Relaxed structures: InPS3

In InPS3, a fraction x of the P atoms was replaced by As. Every composition used one cell of 10 atoms with 2 of these sites, and the atoms and the lattice relaxed.

InPS3 (Immm), relaxed in PBEsol (GPAW):
{"group": "Immm", "cell": {"a": 6.75, "b": 7.507, "c": 8.876}, "sites": [["In", "4g", 0, 0.2655, 0], ["P", "4i", 0, 0, 0.334], ["S", "4h", 0, 0.2079, 0.5], ["S", "8m", 0.2487, 0, 0.2135]]}

In2AsPS6 (Imm2), relaxed in PBEsol (GPAW):
{"group": "Imm2", "cell": {"a": 6.804, "b": 7.483, "c": 9.063}, "sites": [["As", "2a", 0, 0, 0.3328], ["In", "4d", 0, 0.2626, 0.9897], ["P", "2a", 0, 0, 0.669], ["S", "4c", 0.2365, 0.5, 0.7082], ["S", "4c", 0.2455, 0, 0.7895], ["S", "4d", 0, 0.2144, 0.5117]]}

In2AsPS6 (Imm2), relaxed in r2SCAN (VASP):
{"group": "Imm2", "cell": {"a": 7.071, "b": 7.865, "c": 9.159}, "sites": [["As", "2a", 0, 0, 0.3346], ["In", "4d", 0, 0.2556, 0.9893], ["P", "2a", 0, 0, 0.6677], ["S", "4c", 0.2341, 0, 0.7861], ["S", "4c", 0.2498, 0.5, 0.7119], ["S", "4d", 0, 0.202, 0.5116]]}

InAsS3 (Immm), relaxed in PBEsol (GPAW) (doubtful: it relaxed to a cell whose proportions differ from the given one's by over 8%):
{"group": "Immm", "cell": {"a": 6.842, "b": 7.442, "c": 9.237}, "sites": [["As", "4i", 0, 0, 0.3299], ["In", "4g", 0, 0.2574, 0], ["S", "4h", 0, 0.2225, 0.5], ["S", "8m", 0.241, 0.5, 0.2969]]}

InAsS3 (Immm), relaxed in r2SCAN (VASP):
{"group": "Immm", "cell": {"a": 7.125, "b": 7.852, "c": 9.324}, "sites": [["As", "4i", 0, 0, 0.3315], ["In", "4g", 0, 0.2506, 0], ["S", "4h", 0, 0.2087, 0.5], ["S", "8m", 0.2459, 0, 0.2071]]}
